Relaxed structures: La6ZrO12

One point defect at a time was put into La6ZrO12: O vacancy (next to 4 La); O vacancy (next to 1 Zr); Zr-on-La antisite. The perfect cell has 38 atoms. Its lattice was held, and the atoms relaxed.

La6ZrO12 (R-3), relaxed in r2SCAN:
{"group": "R-3", "cell": {"a": 10.433, "c": 9.905}, "sites": [["La", "18f", 0.0529, 0.7924, 0.6543], ["O", "18f", 0.0392, 0.8125, 0.4037], ["O", "18f", 0.0408, 0.8466, 0.8938], ["Zr", "3a", 0, 0, 0]]}

La6ZrO12 (R-3), relaxed in PBEsol:
{"group": "R-3", "cell": {"a": 10.336, "c": 9.824}, "sites": [["La", "18f", 0.0532, 0.7924, 0.6542], ["O", "18f", 0.0399, 0.8127, 0.4043], ["O", "18f", 0.0412, 0.8456, 0.8941], ["Zr", "3a", 0, 0, 0]]}

La6ZrO12 (R-3), relaxed in r2SCAN+rVV10:
{"group": "R-3", "cell": {"a": 10.399, "c": 9.875}, "sites": [["La", "18f", 0.0531, 0.7926, 0.6544], ["O", "18f", 0.0396, 0.8131, 0.4036], ["O", "18f", 0.0412, 0.8466, 0.8937], ["Zr", "3a", 0, 0, 0]]}

A neutral O vacancy (next to 4 La) in La6ZrO12 (R-3), 38-atom cell, relaxed in r2SCAN:
37
Lattice="-5.2164 -3.0117 6.6033 0 -6.0234 -6.6033 5.2164 -3.0117 6.6033" pbc="T T T"
O -1.42 -7.746 -2.616
O 2.153 -6.365 -2.622
O 1.252 -4.278 -0.853
O -2.054 -5.542 -0.845
O 0.789 -8.06 -0.675
La -1.617 -7.87 -0.161
La 2.433 -6.476 -0.14
La -0.804 -3.637 0.072
O -3.962 -7.626 1.015
O 3.415 -8.68 1.077
O 0.584 -1.741 1.085
O -1.195 -7.374 2.227
O 1.899 -6.395 2.299
O -0.58 -4.258 2.29
La -0.827 -9.726 3.154
La 3.536 -4.784 3.152
La -2.831 -3.498 3.22
Zr 0.064 -6.026 3.333
La 2.694 -8.656 3.373
La -3.345 -7.15 3.352
La 0.792 -2.328 3.454
O 0.594 -7.812 4.342
O -1.75 -5.663 4.372
O 1.253 -4.625 4.364
O -0.626 -10.322 5.537
O 4.015 -4.477 5.548
O -3.41 -3.38 5.551
Zr 5.213 -3.016 6.599
La 0.796 -8.369 6.723
La -2.46 -5.541 6.705
La 1.607 -4.164 6.726
O -1.394 -7.707 7.262
O -0.806 -3.965 7.27
O 2.103 -6.416 7.372
O -2.16 -5.697 9.211
O 1.372 -4.31 9.236
O 0.662 -8.225 9.352

A neutral O vacancy (next to 4 La) in La6ZrO12 (R-3), 38-atom cell, relaxed in PBEsol:
37
Lattice="-5.1679 -2.9837 6.5493 0 -5.9673 -6.5493 5.1679 -2.9837 6.5493" pbc="T T T"
O -1.412 -7.669 -2.59
O 2.135 -6.311 -2.595
O -2.041 -5.492 -0.834
O 1.25 -4.241 -0.844
O 0.775 -7.989 -0.678
La -1.606 -7.799 -0.159
La 2.41 -6.416 -0.141
La -0.797 -3.602 0.067
O -3.921 -7.55 1.009
O 3.366 -8.597 1.06
O 0.579 -1.738 1.073
O -1.192 -7.316 2.213
O 1.891 -6.34 2.281
O -0.583 -4.206 2.275
La -0.817 -9.631 3.129
La 3.501 -4.743 3.124
La -2.802 -3.467 3.191
La 2.672 -8.569 3.348
La -3.318 -7.085 3.328
Zr 0.063 -5.97 3.305
La 0.784 -2.308 3.426
O 0.595 -7.752 4.302
O -1.743 -5.608 4.336
O 1.253 -4.571 4.322
O -0.62 -10.209 5.496
O 3.972 -4.443 5.502
O -3.365 -3.352 5.511
Zr 5.164 -2.987 6.543
La 0.791 -8.296 6.671
La -2.439 -5.488 6.653
La 1.595 -4.123 6.672
O -1.387 -7.634 7.214
O -0.792 -3.925 7.218
O 2.088 -6.358 7.313
O -2.142 -5.635 9.13
O 1.366 -4.273 9.155
O 0.657 -8.146 9.266

A neutral O vacancy (next to 4 La) in La6ZrO12 (R-3), 38-atom cell, relaxed in r2SCAN+rVV10:
37
Lattice="-5.1997 -3.002 6.5834 0 -6.0041 -6.5834 5.1997 -3.002 6.5834" pbc="T T T"
O -1.414 -7.715 -2.61
O 2.142 -6.349 -2.615
O 1.248 -4.272 -0.851
O -2.047 -5.523 -0.84
O 0.781 -8.034 -0.672
La -1.613 -7.843 -0.16
La 2.422 -6.455 -0.139
La -0.803 -3.626 0.068
O -3.948 -7.604 1.016
O 3.402 -8.645 1.071
O 0.581 -1.737 1.083
O -1.193 -7.351 2.217
O 1.892 -6.377 2.288
O -0.578 -4.242 2.283
La -0.819 -9.692 3.146
La 3.525 -4.774 3.146
La -2.822 -3.49 3.21
La -3.341 -7.132 3.342
Zr 0.061 -6.007 3.323
La 2.695 -8.621 3.363
La 0.789 -2.323 3.443
O 0.591 -7.791 4.328
O -1.748 -5.643 4.36
O 1.253 -4.613 4.353
O -0.619 -10.282 5.52
O 3.999 -4.461 5.531
O -3.397 -3.372 5.534
Zr 5.198 -3.006 6.578
La 0.794 -8.343 6.701
La -2.452 -5.522 6.686
La 1.603 -4.151 6.708
O -1.392 -7.678 7.242
O -0.798 -3.954 7.248
O 2.093 -6.396 7.349
O -2.149 -5.677 9.184
O 1.373 -4.296 9.209
O 0.657 -8.198 9.324

A neutral O vacancy (next to 1 Zr) in La6ZrO12 (R-3), 38-atom cell, relaxed in r2SCAN:
37
Lattice="-5.2164 -3.0117 6.6033 0 -6.0234 -6.6033 5.2164 -3.0117 6.6033" pbc="T T T"
O -1.354 -7.702 -2.651
O -0.763 -4.009 -2.637
O 2.303 -6.405 -2.51
O 0.73 -8.033 -0.67
O -2.176 -5.636 -0.732
O 1.356 -4.298 -0.705
La -1.689 -7.873 -0.185
La -0.828 -3.717 -0.131
La 2.261 -6.404 -0.026
Zr 0.086 -0.222 0.139
O 3.45 -8.506 0.852
O -4.122 -7.558 0.889
O 0.645 -1.779 1.162
O -1.274 -7.4 2.192
O 1.792 -6.423 2.314
O -0.563 -4.313 2.254
La -0.821 -9.649 2.977
La 3.628 -4.915 3.186
La -2.742 -3.483 3.178
Zr -0.039 -6.042 3.328
La 2.752 -8.55 3.427
La -3.593 -7.17 3.425
La 0.862 -2.401 3.512
O 0.484 -7.907 4.37
O -1.834 -5.683 4.363
O 1.207 -4.685 4.417
O -3.464 -3.372 5.531
O 4.046 -4.413 5.573
La -2.384 -5.617 6.718
La 1.662 -4.102 6.718
La 0.882 -8.202 6.799
O -1.384 -7.784 7.278
O 2.187 -6.32 7.326
O -0.801 -3.961 7.251
O 0.811 -8.057 9.243
O -2.104 -5.702 9.23
O 1.382 -4.295 9.202

A neutral O vacancy (next to 1 Zr) in La6ZrO12 (R-3), 38-atom cell, relaxed in PBEsol:
37
Lattice="-5.1679 -2.9837 6.5493 0 -5.9673 -6.5493 5.1679 -2.9837 6.5493" pbc="T T T"
O -1.348 -7.627 -2.621
O -0.753 -3.967 -2.61
O 2.28 -6.352 -2.484
O 0.719 -7.959 -0.668
O -2.159 -5.578 -0.73
O 1.35 -4.26 -0.707
La -1.676 -7.8 -0.182
La -0.819 -3.679 -0.132
La 2.244 -6.347 -0.03
Zr 0.084 -0.22 0.138
O 3.407 -8.423 0.849
O -4.074 -7.478 0.881
O 0.638 -1.78 1.148
O -1.269 -7.34 2.178
O -0.561 -4.26 2.238
O 1.788 -6.363 2.295
La -0.813 -9.562 2.957
La 3.588 -4.868 3.158
La -2.714 -3.454 3.153
Zr -0.037 -5.986 3.302
La 2.726 -8.47 3.398
La -3.557 -7.104 3.395
La 0.853 -2.377 3.484
O 0.484 -7.843 4.331
O -1.83 -5.627 4.323
O 1.206 -4.63 4.377
O 4 -4.379 5.527
O -3.417 -3.351 5.492
La 0.873 -8.128 6.744
La -2.366 -5.559 6.664
La 1.649 -4.061 6.666
O -1.377 -7.708 7.223
O -0.785 -3.92 7.196
O 2.17 -6.267 7.272
O -2.088 -5.64 9.145
O 1.376 -4.261 9.123
O 0.796 -7.984 9.162

A neutral O vacancy (next to 1 Zr) in La6ZrO12 (R-3), 38-atom cell, relaxed in r2SCAN+rVV10:
37
Lattice="-5.1997 -3.002 6.5834 0 -6.0041 -6.5834 5.1997 -3.002 6.5834" pbc="T T T"
O -1.347 -7.672 -2.646
O -0.756 -3.997 -2.629
O 2.29 -6.39 -2.504
O 0.722 -8.006 -0.667
O -2.166 -5.615 -0.73
O 1.355 -4.285 -0.707
La -1.683 -7.845 -0.182
La -0.822 -3.702 -0.131
La 2.256 -6.385 -0.029
Zr 0.083 -0.215 0.138
O 3.438 -8.473 0.86
O -4.106 -7.529 0.889
O 0.637 -1.776 1.156
O -1.273 -7.379 2.186
O -0.554 -4.297 2.245
O 1.787 -6.407 2.305
La -0.817 -9.625 2.976
La 3.613 -4.899 3.176
La -2.732 -3.475 3.171
Zr -0.038 -6.026 3.319
La 2.748 -8.524 3.412
La -3.582 -7.15 3.409
La 0.859 -2.395 3.5
O -1.831 -5.66 4.347
O 0.477 -7.887 4.358
O 1.207 -4.675 4.407
O -3.449 -3.365 5.516
O 4.027 -4.391 5.552
La -2.378 -5.593 6.695
La 1.656 -4.088 6.701
La 0.878 -8.173 6.776
O -0.79 -3.949 7.23
O -1.381 -7.754 7.256
O 2.181 -6.3 7.305
O 0.802 -8.028 9.216
O -2.097 -5.68 9.198
O 1.379 -4.291 9.18

A neutral Zr-on-La antisite in La6ZrO12 (R-3), 38-atom cell, relaxed in r2SCAN:
38
Lattice="-5.2164 -3.0117 6.6033 0 -6.0234 -6.6033 5.2164 -3.0117 6.6033" pbc="T T T"
O -1.385 -7.728 -2.599
O 2.151 -6.301 -2.54
O -0.838 -3.959 -2.447
O 0.788 -8.089 -0.656
O -1.993 -5.572 -0.645
O 1.079 -4.23 -0.558
Zr -0.944 -3.824 -0.244
La -1.626 -7.913 -0.127
La 2.406 -6.478 -0.094
Zr -5.186 -9.029 0.023
O 3.377 -8.674 1.011
O -4.017 -7.607 1.053
O 0.725 -1.544 1.223
O -0.582 -4.349 1.91
O -1.233 -7.428 2.242
O 1.863 -6.403 2.274
La -2.731 -3.488 3.11
La -0.814 -9.691 3.177
Zr 0.002 -6.025 3.239
La 3.6 -4.89 3.198
La 2.777 -8.577 3.395
La -3.616 -7.12 3.449
La 0.85 -2.286 3.473
O 0.608 -7.759 4.332
O -1.808 -5.622 4.298
O 1.196 -4.597 4.293
O -0.601 -10.308 5.544
O -3.437 -3.374 5.515
O 4.085 -4.732 5.752
La 0.798 -8.358 6.716
La -2.509 -5.543 6.745
La 1.646 -4.195 6.724
O 2.326 -6.412 7.206
O -1.404 -7.716 7.265
O -0.806 -4.003 7.281
O 0.771 -8.052 9.185
O 1.393 -4.341 9.175
O -2.128 -5.687 9.264

A neutral Zr-on-La antisite in La6ZrO12 (R-3), 38-atom cell, relaxed in PBEsol:
38
Lattice="-5.1679 -2.9837 6.5493 0 -5.9673 -6.5493 5.1679 -2.9837 6.5493" pbc="T T T"
O -1.377 -7.654 -2.571
O 2.134 -6.255 -2.519
O -0.821 -3.917 -2.427
O 0.776 -8.016 -0.659
O -1.981 -5.516 -0.646
O 1.087 -4.198 -0.561
Zr -0.929 -3.772 -0.241
La -1.615 -7.838 -0.126
La 2.387 -6.419 -0.094
Zr -5.14 -8.943 0.021
O 3.332 -8.587 1
O -3.971 -7.535 1.047
O 0.701 -1.564 1.196
O -0.579 -4.309 1.903
O -1.236 -7.367 2.23
O 1.859 -6.347 2.26
La -2.7 -3.459 3.082
La -0.803 -9.597 3.151
Zr -0.001 -5.965 3.211
La 3.564 -4.844 3.172
La 2.75 -8.492 3.37
La -3.578 -7.054 3.426
La 0.84 -2.267 3.442
O 0.606 -7.702 4.293
O -1.8 -5.567 4.268
O 1.196 -4.545 4.256
O -0.596 -10.193 5.506
O -3.392 -3.346 5.474
O 4.027 -4.68 5.694
La 0.792 -8.286 6.663
La -2.486 -5.49 6.691
La 1.632 -4.154 6.668
O -1.393 -7.643 7.217
O 2.3 -6.354 7.155
O -0.793 -3.957 7.229
O 0.764 -7.983 9.107
O 1.387 -4.302 9.096
O -2.113 -5.625 9.177

A neutral Zr-on-La antisite in La6ZrO12 (R-3), 38-atom cell, relaxed in r2SCAN+rVV10:
38
Lattice="-5.1997 -3.002 6.5834 0 -6.0041 -6.5834 5.1997 -3.002 6.5834" pbc="T T T"
O -1.383 -7.694 -2.589
O 2.137 -6.29 -2.542
O -0.829 -3.944 -2.435
O 0.78 -8.062 -0.657
O -1.977 -5.547 -0.634
O 1.086 -4.227 -0.557
Zr -0.928 -3.797 -0.232
La -1.623 -7.883 -0.124
La 2.395 -6.456 -0.096
Zr -5.176 -9.001 0.019
O 3.364 -8.641 1.011
O -4.002 -7.592 1.055
O 0.694 -1.581 1.195
O -0.574 -4.327 1.915
O -1.235 -7.4 2.237
O 1.86 -6.384 2.266
La -2.722 -3.476 3.104
La -0.81 -9.659 3.168
Zr 0.003 -6.004 3.23
La 3.59 -4.872 3.191
La 2.77 -8.545 3.386
La -3.604 -7.099 3.441
La 0.84 -2.287 3.453
O 0.606 -7.737 4.322
O -1.801 -5.6 4.292
O 1.197 -4.582 4.284
O -0.599 -10.274 5.525
O -3.423 -3.365 5.498
O 4.063 -4.706 5.723
La 0.798 -8.333 6.696
La -2.495 -5.527 6.72
La 1.637 -4.18 6.702
O -1.395 -7.687 7.242
O 2.321 -6.389 7.188
O -0.798 -3.987 7.26
O 0.767 -8.026 9.157
O -2.122 -5.664 9.23
O 1.388 -4.331 9.151
